Relaxed structures: Li2TeS3

Films of Li2TeS3 with (010) faces were cut to different thicknesses. Each has the bulk's composition, and bare surfaces. The in-plane lattice was held at the bulk's, and all atoms relaxed.

The (010) surface of Li2TeS3 (P21/c), 5.7 Å film, relaxed in PBEsol (VASP):
12
Lattice="7.6683 0 0 -0.1166 5.3533 0 0 0 16.9591" pbc="T T F"
Te 1.137 3.703 5.806
S 0.202 1.504 6.203
S 5.853 1.54 6.737
Li 5.215 4.052 7.203
S 2.662 4.174 7.631
Li 2.213 1.291 7.869
Li 6.047 1.291 9.09
S 6.496 4.174 9.328
Li 1.381 4.052 9.756
S 2.019 1.54 10.222
S 4.037 1.504 10.756
Te 4.971 3.703 11.153

The (010) surface of Li2TeS3 (P21/c), 17.0 Å film, relaxed in PBEsol (VASP):
36
Lattice="7.6683 0 0 -0.1166 5.3533 0 0 0 28.2835" pbc="T T F"
S 3.578 3.236 5.092
Te 1.686 3.485 6.377
S 1.027 1.253 6.835
Li 4.72 4.02 6.978
Li 6.922 1.4 8.487
S 2.792 4.016 8.507
S 6.66 4.053 8.473
Li 2.648 1.219 8.701
S 4.867 1.391 10.139
Te 5.115 3.787 10.314
Li 0.933 3.985 10.308
S 0.966 1.253 10.504
S 6.662 3.888 12.123
Li 6.68 1.175 12.277
Te 2.511 1.409 12.297
S 2.781 3.791 12.406
Li 4.907 3.882 13.896
S 0.974 1.143 14.135
S 4.809 1.143 14.148
Li 1.073 3.882 14.387
S 6.615 3.791 15.877
Li 2.845 1.175 16.007
Te 6.345 1.409 15.987
S 2.828 3.888 16.161
S 4.801 1.253 17.779
Te 1.281 3.787 17.97
Li 4.767 3.985 17.976
S 1.032 1.391 18.145
Li 6.482 1.219 19.583
Li 3.088 1.4 19.797
S 6.626 4.016 19.777
S 2.826 4.053 19.81
Li 0.886 4.02 21.306
S 4.861 1.253 21.449
Te 5.52 3.485 21.907
S 7.412 3.236 23.191
